Computed properties of TiVMnCo (P4mm)

This crystal was derived from TiVMnFe (P4mm; itself made from VFe by substitution) by replacing Fe by Co.

Method
Structure relaxed by PBEsol in the program VASP. Also run on that structure: all-electron PBE (FLEUR). Relaxed separately: the machine-learned potential PET-OMat-S.

Computing times, on virtual CPUs of a shared server
Method | k-points | One run
PBEsol (VASP) | 12×12×6 | not given
PBE (FLEUR) | 12×12×6 | 20 min on 2 CPUs
PET-OMat-S | n/a | under 1 s on 1 CPU
One run is the wall time to compute the 4-atom cell from scratch, at fixed geometry with those k-points, plus any analysis of its bands, orbitals and charges, which differs between methods.

The density of states is a broadened average over interpolated bands, and can be 20% or more from the value at the Fermi level itself. The formation energy's elemental references include antiferromagnetic fcc Mn. The Fermi velocity is from interpolated bands, which at times puts it 10 to 20% too low. Bulk TiVMnCo was computed with parallel spins. At its relaxed geometry under PBEsol, the lower of two antiparallel starts ends within 15 meV per magnetic atom, so the true order is left open.

Structure
data_TiVMnCo
_symmetry_space_group_name_H-M 'P4mm'
_symmetry_Int_Tables_number 99
_cell_length_a 2.891
_cell_length_b 2.891
_cell_length_c 5.751
_cell_angle_alpha 90
_cell_angle_beta 90
_cell_angle_gamma 90
loop_
_atom_site_label
_atom_site_fract_x
_atom_site_fract_y
_atom_site_fract_z
Ti1 0.5 0.5 0.248
V1 0.5 0.5 0.7569
Mn1 0 0 0.9884
Co1 0 0 0.5067

Properties
Property | PBEsol | PET-OMat-S | PBE
Formation energy (eV/atom) | −0.314 | −0.301 | n/a
Spin moment per atom (μB) | 0.18 | n/a | 0.21
Volume per atom (Å³) | 12.01 | 12.49 | n/a
Bulk modulus (GPa) | n/a | 185 | n/a
Density of states at E_F (states/eV per atom) | 0.91 | n/a | 0.83
Mean Fermi velocity (10⁵ m/s) | 2.3 | n/a | 2.4

It has no band gap in PBEsol, and the states at the Fermi level are mainly Co d and V d.

Stability
At 0 K, PET-OMat-S finds no imaginary vibration in a supercell of 16 atoms.